Relaxed structures: PbSnTe2

The amount of Tl in PbSnTe2 was varied, by putting it in place of one Sn atom in cells of 28 and 16 atoms. In each cell the atoms and the lattice relaxed.

Tl substituting for Sn in PbSnTe2 (R-3m), 14.3% Tl, relaxed in PBEsol (VASP):
{"group": "R-3", "cell": {"a": 11.914, "c": 22.083}, "sites": [["Pb", "3b", 0, 0, 0.5], ["Pb", "18f", 0.048, 0.8112, 0.1661], ["Sn", "18f", 0.0484, 0.8092, 0.6666], ["Te", "6c", 0, 0, 0.2535], ["Te", "18f", 0.0469, 0.8088, 0.414], ["Te", "18f", 0.0515, 0.8041, 0.9181], ["Tl", "3a", 0, 0, 0]]}

Tl substituting for Sn in PbSnTe2 (R-3m), 25% Tl, relaxed in PBEsol (VASP):
{"group": "R-3m", "cell": {"a": 8.992, "c": 22.057}, "sites": [["Pb", "3b", 0, 0, 0.5], ["Pb", "9d", 0, 0.5, 0.5], ["Sn", "9e", 0, 0.5, 0], ["Te", "6c", 0, 0, 0.2529], ["Te", "18h", 0.0057, 0.5028, 0.2515], ["Tl", "3a", 0, 0, 0]]}
